Computed properties of In2AuAlSb2P2 (P1)

This crystal was modelled from In2GaAlP4 (I-4; itself made from InP by substitution) by replacing 50% of the P by Sb in an ordered pattern, then replacing Ga by Au.

How was it computed?
We optimised the atoms and lattice with plane-wave r2SCAN in our DFT code. We then ran the hybrid HSE06 (our DFT code) on the result.

Computing times, on virtual CPUs of a shared AMD EPYC server
Method | k-points | One run
r2SCAN (our DFT code) | 7×7×9 | 3.8 min on 2 CPUs
r2SCAN (VASP) | 7×7×9 | not given
r2SCAN+rVV10 (our DFT code) | 7×7×9 | 3.4 min on 2 CPUs
MS1 (VASP) | 7×7×9 | not given
LC-ωPBE (our DFT code) | 4×4×5 | 3.6 min on 2 CPUs
HSE06 (our DFT code) | 7×7×9 | 3.1 min on 12 CPUs
One run is the wall time to compute the 8-atom cell from scratch, at fixed geometry with those k-points, plus any analysis of its bands, orbitals and charges, which differs between methods.

The cell's proportions changed by 29% as it relaxed. Spin-orbit coupling is left out of the properties listed below, though the crystal holds Sb. The formation energy's elemental references include orthorhombic P.

Where are the atoms?
data_In2AuAlSb2P2
_symmetry_space_group_name_H-M 'P1'
_symmetry_Int_Tables_number 1
_cell_length_a 5.716
_cell_length_b 6.612
_cell_length_c 6.705
_cell_angle_alpha 119.25
_cell_angle_beta 104.93
_cell_angle_gamma 91.04
loop_
_atom_site_label
_atom_site_fract_x
_atom_site_fract_y
_atom_site_fract_z
Al1 0.9646 0.9858 0.9755
P1 0.6338 0.6747 0.7866
P2 0.8881 0.3689 0.2093
Sb1 0.1417 0.1139 0.701
Sb2 0.3319 0.9371 0.2939
Au1 0.2639 0.6118 0.4912
In1 0.5198 0.5119 0.0367
In2 0.7563 0.2959 0.5058

What does the calculation predict?
Band gap (eV): r2SCAN gives 0.76, HSE06 gives 1.02
Formation energy (eV/atom): r2SCAN gives −0.194
Volume per atom (Å³): r2SCAN gives 26.31
Harmonic-mean electron mass (m_e): r2SCAN gives 0.122, HSE06 gives 0.126

In r2SCAN the gap is indirect. LC-ωPBE typically makes a semiconductor's gap 4.5 eV too wide. The hybrid LC-ωPBE in our DFT code disagrees on the band gap, giving 5.13 eV. All-electron LDA in the program FLEUR disagrees on the band gap, giving 0.35 eV.

What is known of its stability?
At 0 K, the machine-learned potential PET-OMat-S finds no imaginary vibration in a supercell of 64 atoms.